Relaxed structures: Hf2SnSiO8

In Hf2SnSiO8, a fraction x of the Si atoms was replaced by Ge. Every composition used one cell of 24 atoms with 2 of these sites, and the atoms and the lattice relaxed.

Hf4Sn2SiGeO16 (P-4m2), unstable to distortion according to a learned potential, relaxed in PBE (VASP):
{"group": "P-4m2", "cell": {"a": 6.758, "c": 6.501}, "sites": [["Ge", "1c", 0.5, 0.5, 0.5], ["Hf", "1b", 0.5, 0.5, 0], ["Hf", "1d", 0, 0, 0.5], ["Hf", "2g", 0, 0.5, 0.2408], ["O", "4j", 0, 0.1815, 0.1725], ["O", "4j", 0, 0.3056, 0.5249], ["O", "4k", 0.194, 0.5, 0.9631], ["O", "4k", 0.3138, 0.5, 0.3074], ["Si", "1a", 0, 0, 0], ["Sn", "2g", 0, 0.5, 0.7443]]}

Hf2SnGeO8 (I-4m2), relaxed in PBE (VASP):
{"group": "I-4m2", "cell": {"a": 6.771, "c": 6.578}, "sites": [["Ge", "2d", 0, 0.5, 0.75], ["Hf", "2a", 0, 0, 0], ["Hf", "2c", 0, 0.5, 0.25], ["O", "8i", 0, 0.1933, 0.282], ["O", "8i", 0, 0.3143, 0.9411], ["Sn", "2b", 0, 0, 0.5]]}
